Relaxed structures: Na2LaO6I

In Na2LaO6I, one O atom in 18 was replaced by N, F or Cl. All runs used one cell of 30 atoms, in which the atoms and the lattice relaxed.

Na2LaO6I (R-3), relaxed in HSE06:
{"group": "R-3", "cell": {"a": 5.816, "c": 14.124}, "sites": [["I", "3b", 0, 0, 0.5], ["La", "3a", 0, 0, 0], ["Na", "6c", 0, 0, 0.2676], ["O", "18f", 0.0446, 0.2814, 0.577]]}

N substituting for O in Na2LaO6I (R-3), 1 in 18, spin-polarized, relaxed in HSE06:
30
Lattice="2.8949 5.0599 0.0087 2.9131 -5.0704 -0.0148 0.0148 -0.0328 -14.1904" pbc="T T T"
La 2.929 -5.096 -14.199
Na 2.925 1.663 -13.218
O 3.466 -3.142 -12.948
O 1.42 -1.477 -12.924
O 3.879 -0.529 -12.912
I 2.925 -1.732 -11.836
O 1.964 -2.929 -10.766
O 4.435 -1.997 -10.764
O 2.376 -0.319 -10.733
Na 2.89 5.003 -10.415
La 2.931 1.628 -9.453
Na 2.937 -1.728 -8.563
O 4.366 0.108 -8.328
O 0.971 1.193 -8.159
O 3.5 3.588 -8.197
I 2.906 5 -7.127
N 2.285 -3.663 -6.033
O 4.829 -1.22 -6.035
O 1.522 -0.311 -6.032
Na 2.777 1.698 -5.668
La 2.904 -1.634 -4.684
Na 0.041 0.029 -3.718
O 1.424 1.934 -3.463
O 3.502 0.313 -3.446
O 3.871 2.928 -3.389
I 2.908 1.71 -2.343
O 1.943 0.491 -1.296
O 4.396 1.47 -1.233
O 2.323 3.112 -1.249
Na 2.892 -1.687 -0.897

N substituting for O in Na2LaO6I (R-3), 1 in 18, spin-polarized, relaxed in PBEsol:
30
Lattice="2.9015 5.0604 0.0043 2.9155 -5.0685 -0.0056 0.0031 -0.0138 -14.1964" pbc="T T T"
La 2.917 -5.075 -14.198
Na 2.914 1.684 -13.21
O 3.454 -3.136 -12.961
O 1.392 -1.441 -12.934
O 3.888 -0.497 -12.922
I 2.914 -1.708 -11.835
O 1.936 -2.915 -10.753
O 4.44 -1.987 -10.75
O 2.368 -0.274 -10.72
Na 5.796 -0.047 -10.455
La 2.924 1.654 -9.46
Na 2.929 -1.69 -8.516
O 4.353 0.164 -8.334
O 3.494 3.618 -8.253
O 0.986 1.255 -8.135
I 2.909 5.022 -7.13
O 1.554 -0.346 -6.051
N 2.301 -3.678 -5.969
O 4.82 -1.234 -6.039
Na 2.791 1.681 -5.68
La 2.905 -1.649 -4.691
Na 0.031 0.027 -3.72
O 3.496 0.277 -3.452
O 1.412 1.937 -3.477
O 3.892 2.924 -3.415
I 2.911 1.704 -2.346
O 1.929 0.485 -1.276
O 4.418 1.46 -1.225
O 2.332 3.133 -1.243
Na 2.898 -1.684 -0.916

N substituting for O in Na2LaO6I (R-3), 1 in 18, spin-polarized, relaxed in r2SCAN:
30
Lattice="2.9034 5.0707 0.0074 2.9211 -5.081 -0.0135 0.0149 -0.0294 -14.1521" pbc="T T T"
Na 2.93 1.669 -13.195
O 3.485 -3.145 -12.923
O 1.413 -1.487 -12.891
O 3.88 -0.515 -12.888
I 2.933 -1.731 -11.802
O 1.982 -2.943 -10.72
O 4.457 -1.988 -10.729
O 2.373 -0.314 -10.691
Na 2.901 5.017 -10.387
La 2.942 1.638 -9.419
Na 2.944 -1.726 -8.559
O 4.376 0.093 -8.319
O 3.534 3.613 -8.189
O 0.961 1.23 -8.131
I 2.915 5.019 -7.106
N 2.273 -3.676 -6.002
O 4.855 -1.231 -6.005
O 1.537 -0.295 -6.006
Na 2.783 1.701 -5.619
La 2.909 -1.643 -4.667
Na 0.037 0.024 -3.768
O 1.418 1.909 -3.461
O 3.533 0.314 -3.448
O 3.859 2.948 -3.397
I 2.915 1.709 -2.337
O 1.969 0.47 -1.279
O 4.417 1.498 -1.223
O 2.306 3.11 -1.236
Na 2.902 -1.691 -0.87
La 2.921 -5.076 -0.017
